Computed properties of W2SeS6O3 (Cmmm)

This crystal was built from W2MoO9 (Cmmm; itself made from WO3 by substitution) by replacing 66.7% of the O by S in an ordered pattern, then replacing Mo by Se.

How was it computed?
We optimised the atoms and lattice with plane-wave PBEsol in VASP, keeping the symmetry. We then ran r2SCAN (VASP) on the result. For comparison we relaxed it with the machine-learned potential PET-OMat-S.

Computing times, on virtual CPUs of a shared server
Method | k-points | One run
PBEsol (VASP) | 4×4×9 | 1.8 min on 4 CPUs
r2SCAN (VASP) | 4×4×9 | 5.6 min on 4 CPUs
HSE06 (VASP) | 2×2×5 | 6.9 min on 8 CPUs
PET-OMat-S | n/a | under 1 s on 1 CPU
One run is the wall time to compute the 12-atom cell from scratch, at fixed geometry with those k-points, plus any analysis of its bands, orbitals and charges, which differs between methods.

A machine-learned potential finds that this structure, once disturbed, distorts and gains at least 268 meV per atom. The density of states is a broadened average over interpolated bands, and can be 20% or more from the value at the Fermi level itself. The formation energy's elemental references include the S8 molecule.

Where are the atoms?
The crystal is orthorhombic (Cmmm). Its primitive cell in POSCAR format:
W2SeS6O3
1.0
0 -7.2749 -4.6355
0 7.2749 -4.6355
3.7681 0 0
S O Se W
6 3 1 2
Direct
0.6436 0.8201 0
0.2393 0.7607 0
0.3564 0.1799 0
0.8201 0.6436 0
0.1799 0.3564 0
0.7607 0.2393 0
0.5 0.5 0.5
0 0.5 0.5
0.5 0 0.5
0.5 0.5 0
0.5 0 0
0 0.5 0

What does the calculation predict?
Property | Method and value
Formation energy (eV/atom) | PBEsol gives −0.353
Volume per atom (Å³) | PBEsol gives 21.18, PET-OMat-S gives 22.81
Bulk modulus (GPa) | PET-OMat-S gives 63
Density of states within 0.4 eV of E_F (states/eV per atom) | PBEsol gives 0.47, r2SCAN gives 0.42

It has no band gap in PBEsol, and the states at the Fermi level are mainly S p.

What is known of its stability?
At 0 K, PET-OMat-S finds it unstable, with imaginary vibration at the zone centre (down to 425i cm⁻¹).